Relaxed structures: TaV2Rh3Ni6

Biaxial strain was applied to TaV2Rh3Ni6 in the (100) plane. Positive strain is tensile. Indices refer to the conventional cell of the ordered crystal (C2/m). On the tetragonal axes of the simpler crystal in which Ta and V aren't told apart, (100) is of the type {112}. The atoms and the rest of the lattice relaxed, so that the only stress is the imposed one.

TaV2Rh3Ni6 (C2/m), +1.5% biaxial strain in the (100) plane, relaxed in r2SCAN:
{"group": "C2/m", "cell": {"a": 8.941, "b": 5.19, "c": 6.416, "beta": 91.41}, "sites": [["Ni", "4e", 0.25, 0.25, 0], ["Ni", "8j", 0.0822, 0.2528, 0.6633], ["Rh", "2b", 0, 0.5, 0], ["Rh", "4i", 0.1703, 0, 0.3408], ["Ta", "2a", 0, 0, 0], ["V", "4i", 0.1662, 0.5, 0.3297]]}

TaV2Rh3Ni6 (C2/m), +1.5% biaxial strain in the (100) plane, relaxed in PBEsol:
{"group": "C2/m", "cell": {"a": 8.902, "b": 5.176, "c": 6.391, "beta": 91.26}, "sites": [["Ni", "4e", 0.25, 0.25, 0], ["Ni", "8j", 0.0822, 0.2531, 0.6631], ["Rh", "2b", 0, 0.5, 0], ["Rh", "4i", 0.1702, 0, 0.3406], ["Ta", "2a", 0, 0, 0], ["V", "4i", 0.1663, 0.5, 0.3302]]}

TaV2Rh3Ni6 (C2/m), +1.5% biaxial strain in the (100) plane, relaxed in HSE06:
{"group": "C2/m", "cell": {"a": 8.941, "b": 5.158, "c": 6.399, "beta": 91.99}, "sites": [["Ni", "4e", 0.25, 0.25, 0], ["Ni", "8j", 0.0818, 0.252, 0.6644], ["Rh", "2b", 0, 0.5, 0], ["Rh", "4i", 0.171, 0, 0.3418], ["Ta", "2a", 0, 0, 0], ["V", "4i", 0.1657, 0.5, 0.3299]]}

TaV2Rh3Ni6 (C2/m), +3% biaxial strain in the (100) plane, relaxed in r2SCAN:
{"group": "C2/m", "cell": {"a": 8.848, "b": 5.267, "c": 6.51, "beta": 91.17}, "sites": [["Ni", "4e", 0.25, 0.25, 0], ["Ni", "8j", 0.0822, 0.2529, 0.6635], ["Rh", "2b", 0, 0.5, 0], ["Rh", "4i", 0.1697, 0, 0.3408], ["Ta", "2a", 0, 0, 0], ["V", "4i", 0.1664, 0.5, 0.3296]]}

TaV2Rh3Ni6 (C2/m), +3% biaxial strain in the (100) plane, relaxed in PBEsol:
{"group": "C2/m", "cell": {"a": 8.811, "b": 5.253, "c": 6.485, "beta": 91.01}, "sites": [["Ni", "4e", 0.25, 0.25, 0], ["Ni", "8j", 0.0822, 0.2532, 0.6632], ["Rh", "2b", 0, 0.5, 0], ["Rh", "4i", 0.1696, 0, 0.3407], ["Ta", "2a", 0, 0, 0], ["V", "4i", 0.1664, 0.5, 0.3302]]}

TaV2Rh3Ni6 (C2/m), +3% biaxial strain in the (100) plane, relaxed in HSE06:
{"group": "C2/m", "cell": {"a": 8.849, "b": 5.234, "c": 6.493, "beta": 91.9}, "sites": [["Ni", "4e", 0.25, 0.25, 0], ["Ni", "8j", 0.0816, 0.2519, 0.6649], ["Rh", "2b", 0, 0.5, 0], ["Rh", "4i", 0.1706, 0, 0.3422], ["Ta", "2a", 0, 0, 0], ["V", "4i", 0.1658, 0.5, 0.3296]]}

TaV2Rh3Ni6 (C2/m), +4.5% biaxial strain in the (100) plane, relaxed in r2SCAN:
{"group": "C2/m", "cell": {"a": 8.758, "b": 5.343, "c": 6.605, "beta": 90.98}, "sites": [["Ni", "4e", 0.25, 0.25, 0], ["Ni", "8j", 0.0823, 0.2531, 0.6637], ["Rh", "2b", 0, 0.5, 0], ["Rh", "4i", 0.1692, 0, 0.3409], ["Ta", "2a", 0, 0, 0], ["V", "4i", 0.1665, 0.5, 0.3294]]}

TaV2Rh3Ni6 (C2/m), +4.5% biaxial strain in the (100) plane, relaxed in PBEsol:
{"group": "C2/m", "cell": {"a": 8.723, "b": 5.329, "c": 6.58, "beta": 90.78}, "sites": [["Ni", "4e", 0.25, 0.25, 0], ["Ni", "8j", 0.0823, 0.2534, 0.6633], ["Rh", "2b", 0, 0.5, 0], ["Rh", "4i", 0.169, 0, 0.3408], ["Ta", "2a", 0, 0, 0], ["V", "4i", 0.1665, 0.5, 0.3301]]}

TaV2Rh3Ni6 (C2/m), +4.5% biaxial strain in the (100) plane, relaxed in HSE06:
{"group": "C2/m", "cell": {"a": 8.759, "b": 5.31, "c": 6.587, "beta": 91.85}, "sites": [["Ni", "4e", 0.25, 0.25, 0], ["Ni", "8j", 0.0815, 0.2517, 0.6654], ["Rh", "2b", 0, 0.5, 0], ["Rh", "4i", 0.1703, 0, 0.3425], ["Ta", "2a", 0, 0, 0], ["V", "4i", 0.1659, 0.5, 0.3292]]}

TaV2Rh3Ni6 (C2/m), +4.5% biaxial strain in the (100) plane, other dimensions held, relaxed in r2SCAN:
{"group": "C2/m", "cell": {"a": 9.04, "b": 5.343, "c": 6.605, "beta": 91.76}, "sites": [["Ni", "4e", 0.25, 0.25, 0], ["Ni", "8j", 0.0823, 0.2526, 0.664], ["Rh", "2b", 0, 0.5, 0], ["Rh", "4i", 0.1697, 0, 0.3408], ["Ta", "2a", 0, 0, 0], ["V", "4i", 0.1659, 0.5, 0.3297]]}

TaV2Rh3Ni6 (C2/m), +4.5% biaxial strain in the (100) plane, other dimensions held, relaxed in PBEsol:
{"group": "C2/m", "cell": {"a": 8.999, "b": 5.329, "c": 6.58, "beta": 91.62}, "sites": [["Ni", "4e", 0.25, 0.25, 0], ["Ni", "8j", 0.0823, 0.2529, 0.6637], ["Rh", "2b", 0, 0.5, 0], ["Rh", "4i", 0.1696, 0, 0.3408], ["Ta", "2a", 0, 0, 0], ["V", "4i", 0.166, 0.5, 0.3305]]}

TaV2Rh3Ni6 (C2/m), +4.5% biaxial strain in the (100) plane, other dimensions held, relaxed in HSE06:
{"group": "C2/m", "cell": {"a": 9.038, "b": 5.31, "c": 6.588, "beta": 92.22}, "sites": [["Ni", "4e", 0.25, 0.25, 0], ["Ni", "8j", 0.0815, 0.2515, 0.6655], ["Rh", "2b", 0, 0.5, 0], ["Rh", "4i", 0.1706, 0, 0.3421], ["Ta", "2a", 0, 0, 0], ["V", "4i", 0.1655, 0.5, 0.3296]]}
